Relaxed structures: In2AlSb3

Films of In2AlSb3 with (11-20) faces were cut to different thicknesses. Each has the bulk's composition, and bare surfaces. Indices refer to the conventional cell of the ordered crystal (P3m1). On the cubic axes of the simpler crystal in which Al and In aren't told apart, (11-20) is of the type {110}. The in-plane lattice was held at the bulk's, and all atoms relaxed.

The (11-20) surface of In2AlSb3 (P3m1), 4.5 Å film, relaxed in LDA (GPAW):
12
Lattice="10.9191 0 0 0 7.7378 0 0 0 15.2394" pbc="T T F"
Sb 1.072 1.509 6.126
Sb 4.781 6.609 6.141
Sb 8.222 4.095 6.32
In 3.558 1.085 7.287
Al 7.095 6.251 7.33
In 10.759 3.665 7.362
Al 7.095 2.382 7.909
In 10.759 7.533 7.878
In 3.558 4.954 7.952
Sb 8.222 0.226 8.92
Sb 4.781 2.74 9.098
Sb 1.072 5.378 9.114

The (11-20) surface of In2AlSb3 (P3m1), 6.7 Å film, relaxed in LDA (GPAW):
18
Lattice="10.9191 0 0 0 7.7378 0 0 0 17.4788" pbc="T T F"
Sb 0.857 1.228 6.172
Sb 4.66 6.379 6.172
Sb 8.047 3.883 6.357
In 3.532 1.07 6.891
In 10.753 3.678 6.949
Al 7.117 6.246 7.062
Sb 8.218 0.241 8.739
In 0.134 0.289 8.739
Sb 4.766 2.747 8.739
Al 7.433 2.835 8.739
Sb 1.116 5.389 8.739
In 3.942 5.434 8.739
Al 7.117 6.246 10.417
In 10.753 3.678 10.53
In 3.532 1.07 10.588
Sb 8.047 3.883 11.122
Sb 0.857 1.228 11.307
Sb 4.66 6.379 11.307

The (11-20) surface of In2AlSb3 (P3m1), 9.0 Å film, relaxed in LDA (GPAW):
24
Lattice="10.9191 0 0 0 7.7378 0 0 0 19.7182" pbc="T T F"
Sb 0.888 1.245 6.102
Sb 4.668 6.398 6.116
Sb 8.032 3.878 6.369
In 3.508 1.017 7.001
In 10.702 3.591 7.064
Al 7.062 6.199 7.17
In 3.807 5.307 8.549
In 0.067 0.167 8.554
Al 7.379 2.731 8.666
Sb 8.185 0.165 8.835
Sb 4.733 2.691 8.825
Sb 1.026 5.3 8.827
Sb 1.026 1.431 10.892
Sb 8.185 4.034 10.883
Sb 4.733 6.56 10.893
Al 7.379 6.6 11.052
In 3.807 1.438 11.169
In 0.067 4.036 11.164
Al 7.062 2.33 12.548
In 3.508 4.886 12.717
In 10.702 7.46 12.654
Sb 8.032 0.009 13.349
Sb 4.668 2.529 13.602
Sb 0.888 5.113 13.616
